Relaxed structures: MgCdZnS3

In MgCdZnS3, a fraction x of the S atoms was replaced by Se. Every composition used one cell of 12 atoms with 6 of these sites, and the atoms and the lattice relaxed.

MgCdZnSeS2 (C2), relaxed in r2SCAN:
{"group": "C2", "cell": {"a": 5.714, "b": 17.278, "c": 5.716, "beta": 90.1}, "sites": [["Cd", "4c", 0.2379, 0.7527, 0.7498], ["Mg", "4c", 0.2426, 0.5752, 0.2394], ["S", "2a", 0, 0.6602, 0], ["S", "2a", 0, 0.9939, 0], ["S", "2b", 0, 0.4955, 0.5], ["S", "2b", 0, 0.8458, 0.5], ["Se", "2a", 0, 0.3458, 0], ["Se", "2b", 0, 0.1595, 0.5], ["Zn", "4c", 0.2429, 0.9218, 0.2604]]}

MgCdZnSe2S (C2), relaxed in r2SCAN:
{"group": "C2", "cell": {"a": 5.807, "b": 17.568, "c": 5.801, "beta": 90.14}, "sites": [["Cd", "4c", 0.2443, 0.7443, 0.7612], ["Mg", "4c", 0.2432, 0.4245, 0.7385], ["S", "2a", 0, 0.6538, 0], ["S", "2b", 0, 0.5079, 0.5], ["Se", "2a", 0, 0.0061, 0], ["Se", "2a", 0, 0.3396, 0], ["Se", "2b", 0, 0.1557, 0.5], ["Se", "2b", 0, 0.8371, 0.5], ["Zn", "4c", 0.2369, 0.5811, 0.2495]]}

Mg2Cd2Zn2Se5S (C2), relaxed in r2SCAN:
{"group": "C2", "cell": {"a": 5.852, "b": 17.697, "c": 5.851, "beta": 90.1}, "sites": [["Cd", "4c", 0.2499, 0.7527, 0.7536], ["Mg", "4c", 0.2429, 0.5755, 0.2587], ["S", "2b", 0, 0.4942, 0.5], ["Se", "2a", 0, 0.3458, 0], ["Se", "2a", 0, 0.6597, 0], ["Se", "2a", 0, 0.9951, 0], ["Se", "2b", 0, 0.1611, 0.5], ["Se", "2b", 0, 0.8446, 0.5], ["Zn", "4c", 0.2438, 0.4215, 0.7425]]}
